Relaxed structures: Ca5MgS6

The amount of In in Ca5MgS6 was varied, by putting it in place of one Ca atom (site 1 of 3) in cells of 48 and 12 atoms. In each cell the atoms and the lattice relaxed.

In substituting for Ca (site 1 of 3) in Ca5MgS6 (C2/m), 5% In, spin-polarized, relaxed in r2SCAN:
{"group": "C2/m", "cell": {"a": 17.335, "b": 11.924, "c": 13.186, "beta": 128.48}, "sites": [["Ca", "2d", 0, 0.5, 0.5], ["Ca", "4g", 0, 0.3318, 0], ["Ca", "4h", 0, 0.1674, 0.5], ["Ca", "4i", 0.2499, 0.5, 0.2498], ["Ca", "8j", 0.1251, 0.1659, 0.8753], ["Ca", "8j", 0.1254, 0.3342, 0.376], ["Ca", "8j", 0.2498, 0.1669, 0.2493], ["In", "2a", 0, 0, 0], ["Mg", "4i", 0.1233, 0.5, 0.8742], ["Mg", "4i", 0.125, 0, 0.3759], ["S", "4i", 0.0559, 0.5, 0.1848], ["S", "4i", 0.0561, 0, 0.6849], ["S", "4i", 0.1942, 0.5, 0.5656], ["S", "4i", 0.1968, 0, 0.0659], ["S", "8j", 0.0643, 0.3384, 0.6924], ["S", "8j", 0.0652, 0.161, 0.1941], ["S", "8j", 0.185, 0.3381, 0.0574], ["S", "8j", 0.1854, 0.1613, 0.5575]]}

In substituting for Ca (site 1 of 3) in Ca5MgS6 (C2/m), 5% In, spin-polarized, relaxed in PBEsol:
{"group": "C2/m", "cell": {"a": 17.162, "b": 11.806, "c": 13.056, "beta": 128.48}, "sites": [["Ca", "2d", 0, 0.5, 0.5], ["Ca", "4g", 0, 0.3316, 0], ["Ca", "4h", 0, 0.1676, 0.5], ["Ca", "4i", 0.2499, 0.5, 0.2498], ["Ca", "8j", 0.125, 0.1659, 0.8752], ["Ca", "8j", 0.1255, 0.3344, 0.3762], ["Ca", "8j", 0.2498, 0.1672, 0.2493], ["In", "2a", 0, 0, 0], ["Mg", "4i", 0.1233, 0.5, 0.8742], ["Mg", "4i", 0.1251, 0, 0.376], ["S", "4i", 0.0565, 0.5, 0.1848], ["S", "4i", 0.0565, 0, 0.685], ["S", "4i", 0.1938, 0.5, 0.5657], ["S", "4i", 0.1961, 0, 0.0657], ["S", "8j", 0.0642, 0.3382, 0.6923], ["S", "8j", 0.0651, 0.1613, 0.1941], ["S", "8j", 0.1851, 0.3379, 0.0575], ["S", "8j", 0.1855, 0.1616, 0.5576]]}

In substituting for Ca (site 1 of 3) in Ca5MgS6 (C2/m), 20% In, spin-polarized, relaxed in r2SCAN:
{"group": "C2/m", "cell": {"a": 6.909, "b": 11.912, "c": 6.899, "beta": 109.52}, "sites": [["Ca", "4g", 0, 0.3326, 0], ["Ca", "4h", 0, 0.1642, 0.5], ["In", "2a", 0, 0, 0], ["Mg", "2d", 0, 0.5, 0.5], ["S", "4i", 0.2368, 0.5, 0.2605], ["S", "8j", 0.2418, 0.3382, 0.7432]]}

In substituting for Ca (site 1 of 3) in Ca5MgS6 (C2/m), 20% In, spin-polarized, relaxed in PBEsol (doubtful):
{"group": "C2/m", "cell": {"a": 6.844, "b": 11.809, "c": 6.825, "beta": 109.59}, "sites": [["Ca", "4g", 0, 0.3318, 0], ["Ca", "4h", 0, 0.1631, 0.5], ["In", "2a", 0, 0, 0], ["Mg", "2d", 0, 0.5, 0.5], ["S", "4i", 0.2374, 0.5, 0.2578], ["S", "8j", 0.2399, 0.3387, 0.7415]]}
